Relaxed structures: In3Ga3N3PAs2

Hydrostatic pressure was applied to In3Ga3N3PAs2. The atoms and the lattice relaxed at each pressure.

In3Ga3N3PAs2 (P1), at 1.5 GPa, relaxed in r2SCAN (VASP):
12
Lattice="6.3882 0.003 -0.0101 -3.1915 5.5305 -0.0009 -0.0098 -0.0067 6.222" pbc="T T T"
Ga 6.366 0.003 0.171
In 3.191 1.842 0.202
Ga 0 3.699 0.247
N 0.855 1.836 0.67
N -2.044 3.87 0.672
N 1.179 5.358 0.828
In 0.952 1.802 2.827
In -2.11 3.797 2.831
Ga 1.167 5.447 2.77
As 3.262 1.725 3.794
As 0.076 3.803 4.045
P 3.058 5.525 4.022

In3Ga3N3PAs2 (P1), at 1.5 GPa, relaxed in PBEsol (Quantum ESPRESSO):
12
Lattice="6.3363 0.0053 -0.0087 -3.1636 5.4804 -0.0039 -0.0084 -0.0093 6.2416" pbc="T T T"
Ga 6.32 0.005 0.181
In 3.165 1.826 0.22
Ga 0 3.661 0.263
N 0.852 1.818 0.671
N -2.026 3.831 0.671
N 1.172 5.311 0.813
Ga 1.164 5.399 2.745
In 0.945 1.786 2.82
In -2.095 3.761 2.82
As 3.238 1.704 3.83
P 6.192 -0.001 4.044
As 0.078 3.779 4.066

In3Ga3N3PAs2 (P1), at 3 GPa, relaxed in r2SCAN (VASP):
12
Lattice="6.3513 0.0037 -0.0095 -3.1725 5.4977 -0.002 -0.0092 -0.0076 6.2003" pbc="T T T"
Ga 6.33 0.003 0.171
In 3.174 1.829 0.204
Ga 0.001 3.674 0.245
N 0.852 1.824 0.664
N -2.031 3.844 0.665
N 1.173 5.327 0.821
In 0.945 1.792 2.815
In -2.097 3.775 2.817
Ga 1.161 5.417 2.757
As 3.243 1.716 3.787
As 0.077 3.783 4.035
P 3.039 5.494 4.013

In3Ga3N3PAs2 (P1), at 3 GPa, relaxed in PBEsol (Quantum ESPRESSO):
12
Lattice="6.298 0.0065 -0.0091 -3.1433 5.4466 -0.0049 -0.0088 -0.0106 6.2202" pbc="T T T"
In 3.146 1.813 0.221
Ga 3.138 5.451 0.173
Ga 0 3.637 0.261
N 0.848 1.805 0.664
N -2.014 3.805 0.664
N 1.165 5.279 0.806
Ga 1.158 5.366 2.732
In 0.94 1.776 2.807
In -2.082 3.738 2.807
As 3.22 1.695 3.823
P 6.153 0.002 4.035
As 0.079 3.758 4.057

In3Ga3N3PAs2 (P1), at 4.5 GPa, relaxed in r2SCAN (VASP):
12
Lattice="6.3159 0.0046 -0.0112 -3.1539 5.4681 -0.0029 -0.0109 -0.0097 6.1805" pbc="T T T"
In 3.155 1.816 0.204
Ga 0 3.652 0.244
Ga 3.138 5.469 0.164
N 0.847 1.812 0.657
N -2.022 3.82 0.659
N 1.164 5.297 0.814
Ga 1.155 5.389 2.745
In 0.941 1.784 2.803
In -2.084 3.756 2.805
As 3.227 1.709 3.779
P 6.178 -0.001 4.004
As 0.078 3.765 4.026

In3Ga3N3PAs2 (P1), at 4.5 GPa, relaxed in PBEsol (Quantum ESPRESSO):
12
Lattice="6.2619 0.0075 -0.0095 -3.1245 5.4154 -0.0063 -0.0091 -0.0124 6.2007" pbc="T T T"
In 3.128 1.801 0.222
Ga 3.12 5.419 0.17
Ga 0 3.615 0.259
N 0.844 1.794 0.658
N -2.003 3.78 0.658
N 1.158 5.248 0.798
Ga 1.153 5.336 2.718
In 0.935 1.767 2.795
In -2.069 3.718 2.795
As 3.203 1.686 3.816
P 6.118 0.004 4.026
As 0.08 3.74 4.049
